Crystal record: HfZrGe2 (Pmma)

This crystal was built from HfTiGe2 (Pmm2; itself made from TiSi by substitution) by replacing Ti by Zr.

How was it computed?
Structure relaxed by PBEsol in the program VASP.

Computing times, on virtual CPUs of a shared server
Method | k-points | One run
PBEsol (VASP) | 10×5×8 | 2.1 min on 4 CPUs
One run is the wall time to compute the 8-atom cell from scratch, at fixed geometry with those k-points, plus any analysis of its bands, orbitals and charges, which differs between methods.

The density of states is a broadened average over interpolated bands, and can be 20% or more from the value at the Fermi level itself.

What does the calculation predict?
Property | PBEsol
Formation energy (eV/atom) | −0.614
Volume per atom (Å³) | 18.41
Density of states within 0.4 eV of E_F (states/eV per atom) | 0.42

It has no band gap in PBEsol, and the states at the Fermi level are mainly Zr d and Hf d.

What is known of its stability?
The machine-learned potential MACE-MPA-0 relaxes the crystal into a higher symmetry, or very nearly so.

Where are the atoms?
{"space_group": "Pmma (No. 51)", "abc_angstrom": [7.566, 3.927, 4.957], "angles": [90, 90, 90], "sites": [["Zr", "2f", 0.25, 0.5, 0.0342], ["Ge", "2a", 0, 0, 0], ["Ge", "2d", 0, 0.5, 0.5], ["Hf", "2e", 0.25, 0, 0.5327]]}